MoNb2W3 (P4/mmm)

This crystal was built from TaNb2W3 (P4/mmm) by replacing Ta by Mo.

Method
We optimised the atoms and lattice with plane-wave r2SCAN in our DFT code, keeping the symmetry. For comparison we relaxed it with the hybrid HSE06 (our DFT code), PBEsol (our DFT code) and the machine-learned potential PET-MAD-S 1.6.

Computing times, on virtual CPUs of a shared AMD EPYC server
Method | k-points | One run
r2SCAN (our DFT code) | 11×11×4 | 32 s on 1 CPU
r2SCAN (VASP) | 11×11×4 | not given
PBEsol (our DFT code) | 11×11×4 | 28 s on 1 CPU
TPSS (VASP) | 11×11×4 | not given
SCAN+rVV10 (VASP) | 11×11×4 | not given
HSE06 (our DFT code) | 9×9×3 | 44 s on 2 CPUs
HISS (our DFT code) | 9×9×3 | 47 s on 2 CPUs
PET-MAD-S 1.6 | n/a | under 1 s on 1 CPU
PBEsol+DMFT (w2dynamics) | 12×12×4 | not given
One run is the wall time to compute the 6-atom cell from scratch, at fixed geometry with those k-points, plus any analysis of its bands, orbitals and charges, which differs between methods. DMFT's k-points and times are for primitive cells, which can have fewer atoms, and one run covers its bands and all the iterations of its loop.

HSE06 tends to make a metal's bands too wide and its moments too large, so a GGA is often nearer to measurement. The density of states is a broadened average over interpolated bands, and can be 20% or more from the value at the Fermi level itself.

Structure
The crystal is tetragonal (P4/mmm). Its primitive cell in POSCAR format:
MoNb2W3
1.0
3.2001 0 0
0 3.2001 0
0 0 9.642
Nb Mo W
2 1 3
Direct
0 0 0.3322
0 0 0.6678
0 0 0
0.5 0.5 0.5
0.5 0.5 0.1612
0.5 0.5 0.8388

Properties
Formation energy (eV/atom): r2SCAN gives −0.048, HSE06 gives −0.057, PBEsol gives −0.057, PET-MAD-S 1.6 gives −0.006
Volume per atom (Å³): r2SCAN gives 16.46, HSE06 gives 16.32, PBEsol gives 16.14, PET-MAD-S 1.6 gives 16.60
Bulk modulus (GPa): HSE06 gives 273, PBEsol gives 269, PET-MAD-S 1.6 gives 178
Density of states at E_F (states/eV per atom): r2SCAN gives 0.40, HSE06 gives 0.37, PBEsol gives 0.42
Shear modulus (GPa): HSE06 gives 117, PBEsol gives 118, PET-MAD-S 1.6 gives 71
Debye temperature from elasticity (K): HSE06 gives 377, PBEsol gives 379, PET-MAD-S 1.6 gives 296
Highest phonon at Γ (cm⁻¹): r2SCAN gives 263, HSE06 gives 273, PBEsol gives 259, PET-MAD-S 1.6 gives 223

It has no band gap in r2SCAN, and the states at the Fermi level are mainly W d and Nb d. It has none in HSE06 or HISS either. Dynamical mean-field theory (PBEsol+DMFT in w2dynamics; U = 3.2 eV and J = 0.53 eV on Mo d; U = 3 eV and J = 0.48 eV on Nb d) describes the paramagnet at 600 K. Such results depend on U and J. The paramagnet is a Fermi liquid. It has a mass enhancement of 1.0 and no large unscreened d moment.

Stability
At 0 K, r2SCAN finds no imaginary vibration at the zone centre.